Relaxed structures: V2Al

Hydrostatic pressure was applied to V2Al. The atoms and the lattice relaxed at each pressure.

V2Al (Cmcm), relaxed in r2SCAN-L (VASP):
{"group": "Cmcm", "cell": {"a": 4.247, "b": 9.397, "c": 4.164}, "sites": [["Al", "4c", 0, 0.4124, 0.75], ["V", "4c", 0, 0.0909, 0.75], ["V", "4c", 0, 0.2464, 0.25]]}

V2Al (Cmcm), relaxed in BLYP (SIESTA):
{"group": "Cmcm", "cell": {"a": 4.32, "b": 9.556, "c": 4.237}, "sites": [["Al", "4c", 0, 0.4117, 0.75], ["V", "4c", 0, 0.0932, 0.75], ["V", "4c", 0, 0.2459, 0.25]]}

V2Al (Cmcm), at 3 GPa, relaxed in r2SCAN (our DFT code):
{"group": "Cmcm", "cell": {"a": 4.228, "b": 9.322, "c": 4.139}, "sites": [["Al", "4c", 0, 0.4124, 0.75], ["V", "4c", 0, 0.091, 0.75], ["V", "4c", 0, 0.2461, 0.25]]}

V2Al (Cmcm), at 3 GPa, relaxed in PBEsol (our DFT code):
{"group": "Cmcm", "cell": {"a": 4.214, "b": 9.236, "c": 4.122}, "sites": [["Al", "4c", 0, 0.4122, 0.75], ["V", "4c", 0, 0.0918, 0.75], ["V", "4c", 0, 0.2456, 0.25]]}

V2Al (Cmcm), at 3 GPa, relaxed in r2SCAN+D3(BJ)-ATM (our DFT code):
{"group": "Cmcm", "cell": {"a": 4.213, "b": 9.291, "c": 4.124}, "sites": [["Al", "4c", 0, 0.4125, 0.75], ["V", "4c", 0, 0.0909, 0.75], ["V", "4c", 0, 0.2462, 0.25]]}

V2Al (Cmcm), at 3 GPa, relaxed in HSE06 (our DFT code):
{"group": "Cmcm", "cell": {"a": 4.213, "b": 9.324, "c": 4.11}, "sites": [["Al", "4c", 0, 0.4109, 0.75], ["V", "4c", 0, 0.0914, 0.75], ["V", "4c", 0, 0.246, 0.25]]}

V2Al (Cmcm), at 6 GPa, relaxed in r2SCAN (our DFT code):
{"group": "Cmcm", "cell": {"a": 4.208, "b": 9.262, "c": 4.118}, "sites": [["Al", "4c", 0, 0.4127, 0.75], ["V", "4c", 0, 0.0908, 0.75], ["V", "4c", 0, 0.2462, 0.25]]}

V2Al (Cmcm), at 6 GPa, relaxed in PBEsol (our DFT code):
{"group": "Cmcm", "cell": {"a": 4.193, "b": 9.181, "c": 4.101}, "sites": [["Al", "4c", 0, 0.4125, 0.75], ["V", "4c", 0, 0.0916, 0.75], ["V", "4c", 0, 0.2456, 0.25]]}

V2Al (Cmcm), at 6 GPa, relaxed in r2SCAN+D3(BJ)-ATM (our DFT code):
{"group": "Cmcm", "cell": {"a": 4.194, "b": 9.233, "c": 4.103}, "sites": [["Al", "4c", 0, 0.4128, 0.75], ["V", "4c", 0, 0.0907, 0.75], ["V", "4c", 0, 0.2462, 0.25]]}

V2Al (Cmcm), at 6 GPa, relaxed in HSE06 (our DFT code):
{"group": "Cmcm", "cell": {"a": 4.193, "b": 9.268, "c": 4.09}, "sites": [["Al", "4c", 0, 0.4112, 0.75], ["V", "4c", 0, 0.091, 0.75], ["V", "4c", 0, 0.2461, 0.25]]}

V2Al (Cmcm), at 9 GPa, relaxed in r2SCAN (our DFT code):
{"group": "Cmcm", "cell": {"a": 4.188, "b": 9.207, "c": 4.099}, "sites": [["Al", "4c", 0, 0.4129, 0.75], ["V", "4c", 0, 0.0906, 0.75], ["V", "4c", 0, 0.2462, 0.25]]}

V2Al (Cmcm), at 9 GPa, relaxed in PBEsol (our DFT code):
{"group": "Cmcm", "cell": {"a": 4.174, "b": 9.121, "c": 4.083}, "sites": [["Al", "4c", 0, 0.4127, 0.75], ["V", "4c", 0, 0.0915, 0.75], ["V", "4c", 0, 0.2457, 0.25]]}

V2Al (Cmcm), at 9 GPa, relaxed in r2SCAN-L (VASP):
{"group": "Cmcm", "cell": {"a": 4.187, "b": 9.201, "c": 4.103}, "sites": [["Al", "4c", 0, 0.4134, 0.75], ["V", "4c", 0, 0.0902, 0.75], ["V", "4c", 0, 0.2466, 0.25]]}

V2Al (Cmcm), at 9 GPa, relaxed in r2SCAN+D3(BJ)-ATM (our DFT code):
{"group": "Cmcm", "cell": {"a": 4.175, "b": 9.178, "c": 4.085}, "sites": [["Al", "4c", 0, 0.413, 0.75], ["V", "4c", 0, 0.0905, 0.75], ["V", "4c", 0, 0.2462, 0.25]]}

V2Al (Cmcm), at 9 GPa, relaxed in HSE06 (our DFT code):
{"group": "Cmcm", "cell": {"a": 4.174, "b": 9.214, "c": 4.071}, "sites": [["Al", "4c", 0, 0.4115, 0.75], ["V", "4c", 0, 0.0908, 0.75], ["V", "4c", 0, 0.2461, 0.25]]}

V2Al (Cmcm), at 9 GPa, relaxed in HISS (our DFT code):
{"group": "Cmcm", "cell": {"a": 4.165, "b": 9.215, "c": 4.045}, "sites": [["Al", "4c", 0, 0.4111, 0.75], ["V", "4c", 0, 0.0906, 0.75], ["V", "4c", 0, 0.2458, 0.25]]}

V2Al (Cmcm), at 9 GPa, relaxed in BLYP (SIESTA):
{"group": "Cmcm", "cell": {"a": 4.249, "b": 9.338, "c": 4.167}, "sites": [["Al", "4c", 0, 0.4129, 0.75], ["V", "4c", 0, 0.0923, 0.75], ["V", "4c", 0, 0.2462, 0.25]]}
